Triclinic Tl2H2TeSe from first principles

This crystal was modelled from InHSe (P-1) by replacing In by Tl, then replacing 50% of the Se by Te in an ordered pattern.

How was it computed?
Structure relaxed by HSE06+D3 in the program VASP. Relaxed separately: r2SCAN+D3(BJ) (our DFT code) and the machine-learned potential SevenNet-l3i5+D3(BJ).

Computing times, on virtual CPUs of a shared AMD EPYC server
Method | k-points | One run
HSE06+D3 (VASP) | 3×2×1 | not given
r2SCAN+D3(BJ) (our DFT code) | 6×4×3 | 1.7 min on 1 CPU
r2SCAN+rVV10 (VASP) | 6×4×3 | not given
HISS (our DFT code) | 3×2×1 | 57 s on 1 CPU
SevenNet-l3i5+D3(BJ) | n/a | under 1 s on 1 CPU
One run is the wall time to compute the 12-atom cell from scratch, at fixed geometry with those k-points, plus any analysis of its bands, orbitals and charges, which differs between methods. Semilocal runs correct the energies, forces and stresses of HSE06+D3 (VASP) for a coarse k-mesh, and a single run's time leaves them out.

Spin-orbit coupling is left out of the properties listed below, though the crystal holds Te and Tl. HSE06+D3 (VASP): In tests on layered crystals, this functional mostly had a layer's own lattice within 1%, but put the layers 2 to 3% too far apart. The HSE06+D3 k-mesh is coarse, which can put its gap about 0.1 eV off.

Where are the atoms?
{"space_group": "P-1 (No. 2)", "abc_angstrom": [4.304, 7.417, 11.495], "angles": [71.71, 80.06, 89.98], "sites": [["H", "2i", 0.5729, 0.0247, 0.0025], ["H", "2i", 0.0736, 0.5158, 0.0078], ["Te", "2i", 0.8724, 0.0416, 0.2373], ["Se", "2i", 0.3637, 0.5351, 0.2538], ["Tl", "2i", 0.8121, 0.3201, 0.3668], ["Tl", "2i", 0.3119, 0.8042, 0.3694]]}

What is known of its stability?
At 0 K, HSE06+D3 finds it unstable, with imaginary vibration at the zone centre (down to 164i cm⁻¹), though rVV10 in our DFT code finds no imaginary vibration at the zone centre. Its HSE06+D3 energy of mixing from TlHSe and TlHTe in the P-1 structure is +5 meV/atom.

What does the calculation predict?
Method | Band gap (eV) | Formation energy (eV/atom) | Volume per atom (Å³) | Bulk modulus (GPa)
HSE06+D3 | 1.00 | n/a | 28.55 | n/a
r2SCAN+D3(BJ) | 0.73 | −0.098 | 28.13 | n/a
SevenNet-l3i5+D3(BJ) | n/a | −0.044 | 27.06 | 12

In HSE06+D3 the conduction edge is mainly Tl s and Te p. rVV10 in our DFT code disagrees on the band gap, giving 0.33 eV. PBEsol+D3(BJ) in the program GPAW disagrees on the band gap, giving 0.45 eV.